Relaxed structures: TaP

The amount of Te in strained TaP was varied, by putting it in place of one P atom in cells of 36, 16 and 8 atoms. In each cell the atoms and the lattice normal to the strained plane relaxed.

TaP (P-6m2), under -1.2% of biaxial strain in the (0001) plane, relaxed in r2SCAN (VASP):
{"group": "P-6m2", "cell": {"a": 3.281, "c": 3.341}, "sites": [["P", "1b", 0, 0, 0.5], ["Ta", "1c", "1/3", "2/3", 0]]}

Te substituting for P in TaP (P-6m2), under -1.2% of biaxial strain in the (0001) plane, 5.56% Te, relaxed in PBE (GPAW):
{"group": "R3m", "cell": {"a": 9.844, "c": 20.421}, "sites": [["P", "3a", 0, 0, 0.0819], ["P", "3a", 0, 0, 0.2493], ["P", "3a", 0, 0, 0.4178], ["P", "3a", 0, 0, 0.5841], ["P", "3a", 0, 0, 0.7504], ["P", "18c", 0.0009, 0.332, 0.25], ["P", "18c", 0.0016, 0.3314, 0.4167], ["Ta", "9b", 0.0995, 0.5498, 0.6698], ["Ta", "9b", 0.0998, 0.5499, 0.4966], ["Ta", "9b", 0.1103, 0.2206, 0.3332], ["Ta", "9b", 0.1107, 0.5553, 0.3335], ["Ta", "9b", 0.111, 0.222, 0.5008], ["Ta", "9b", 0.111, 0.222, 0.1661], ["Te", "3a", 0, 0, 0.9165]]}

Te substituting for P in TaP (P-6m2), under -1.2% of biaxial strain in the (0001) plane, 12.5% Te, relaxed in PBE (GPAW):
{"group": "P-6m2", "cell": {"a": 6.563, "c": 6.896}, "sites": [["P", "1d", "1/3", "2/3", 0.5], ["P", "3j", 0.3386, 0.1693, 0], ["P", "3k", 0.3246, 0.1623, 0.5], ["Ta", "2g", 0, 0, 0.2446], ["Ta", "6n", 0.5068, 0.0137, 0.2616], ["Te", "1c", "1/3", "2/3", 0]]}

Te substituting for P in TaP (P-6m2), under -1.2% of biaxial strain in the (0001) plane, 25% Te, relaxed in PBE (GPAW):
8
Lattice="-1.6406 2.8417 -3.5378 1.6406 -2.8417 -3.5378 -6.5625 0 0" pbc="T T T"
P -3.254 -0.058 -5.307
P -0.032 -0.018 -5.307
Ta -4.85 0.989 -3.668
Ta -0.084 -1.943 -3.538
Ta -1.725 0.898 -3.538
Ta -3.21 -1.853 -3.407
Te -6.496 0.038 -1.769
P -3.318 0.053 -1.769

Te substituting for P in TaP (P-6m2), under -1.2% of biaxial strain in the (0001) plane, 25% Te, relaxed in r2SCAN (VASP):
8
Lattice="-1.6406 2.8417 -3.5051 1.6406 -2.8417 -3.5051 -6.5625 0 0" pbc="T T T"
P -3.257 -0.05 -5.258
P -0.029 -0.017 -5.258
Ta -4.848 0.99 -3.627
Ta -0.087 -1.945 -3.505
Ta -1.728 0.897 -3.505
Ta -3.207 -1.852 -3.383
Te -6.501 0.036 -1.753
P -3.313 0.046 -1.753
